Relaxed structures: Fe3Ga

A uniaxial stress strained Fe3Ga along [111]. Positive strain is tensile. The atoms and the rest of the lattice relaxed, so that the only stress is the imposed one.

Fe3Ga (Pm-3m), spin-polarized, relaxed in PBEsol (VASP):
{"group": "Pm-3m", "cell": {"a": 3.598}, "sites": [["Fe", "3c", 0, 0.5, 0.5], ["Ga", "1a", 0, 0, 0]]}

Fe3Ga (Pm-3m), spin-polarized, relaxed in WC (GPAW):
{"group": "Pm-3m", "cell": {"a": 3.618}, "sites": [["Fe", "3c", 0, 0.5, 0.5], ["Ga", "1a", 0, 0, 0]]}

Fe3Ga (Pm-3m), spin-polarized, relaxed in r2SCAN+rVV10 (VASP):
{"group": "Pm-3m", "cell": {"a": 3.628}, "sites": [["Fe", "3c", 0, 0.5, 0.5], ["Ga", "1a", 0, 0, 0]]}

Fe3Ga (Pm-3m), -0.75% uniaxial strain along [111], spin-polarized, relaxed in PBEsol (VASP):
{"group": "R-3m", "cell": {"a": 5.097, "c": 6.185}, "sites": [["Fe", "9e", 0, 0.5, 0], ["Ga", "3a", 0, 0, 0]]}

Fe3Ga (Pm-3m), -0.75% uniaxial strain along [111], spin-polarized, relaxed in r2SCAN+rVV10 (VASP):
{"group": "R-3m", "cell": {"a": 5.139, "c": 6.236}, "sites": [["Fe", "9e", 0, 0.5, 0], ["Ga", "3a", 0, 0, 0]]}

Fe3Ga (Pm-3m), -1.5% uniaxial strain along [111], spin-polarized, relaxed in PBEsol (VASP):
{"group": "R-3m", "cell": {"a": 5.105, "c": 6.139}, "sites": [["Fe", "9e", 0, 0.5, 0], ["Ga", "3a", 0, 0, 0]]}

Fe3Ga (Pm-3m), -1.5% uniaxial strain along [111], spin-polarized, relaxed in r2SCAN+rVV10 (VASP):
{"group": "R-3m", "cell": {"a": 5.147, "c": 6.189}, "sites": [["Fe", "9e", 0, 0.5, 0], ["Ga", "3a", 0, 0, 0]]}

Fe3Ga (Pm-3m), -2.25% uniaxial strain along [111], spin-polarized, relaxed in PBEsol (VASP):
{"group": "R-3m", "cell": {"a": 5.115, "c": 6.092}, "sites": [["Fe", "9e", 0, 0.5, 0], ["Ga", "3a", 0, 0, 0]]}

Fe3Ga (Pm-3m), -2.25% uniaxial strain along [111], spin-polarized, relaxed in WC (GPAW):
{"group": "R-3m", "cell": {"a": 5.144, "c": 6.126}, "sites": [["Fe", "9e", 0, 0.5, 0], ["Ga", "3a", 0, 0, 0]]}

Fe3Ga (Pm-3m), -2.25% uniaxial strain along [111], spin-polarized, relaxed in r2SCAN+rVV10 (VASP):
{"group": "R-3m", "cell": {"a": 5.156, "c": 6.142}, "sites": [["Fe", "9e", 0, 0.5, 0], ["Ga", "3a", 0, 0, 0]]}

Fe3Ga (Pm-3m), -2.25% uniaxial strain along [111], other dimensions held, spin-polarized, relaxed in PBEsol (VASP):
{"group": "R-3m", "cell": {"a": 5.088, "c": 6.092}, "sites": [["Fe", "9e", 0, 0.5, 0], ["Ga", "3a", 0, 0, 0]]}

Fe3Ga (Pm-3m), -2.25% uniaxial strain along [111], other dimensions held, spin-polarized, relaxed in r2SCAN+rVV10 (VASP):
{"group": "R-3m", "cell": {"a": 5.131, "c": 6.142}, "sites": [["Fe", "9e", 0, 0.5, 0], ["Ga", "3a", 0, 0, 0]]}
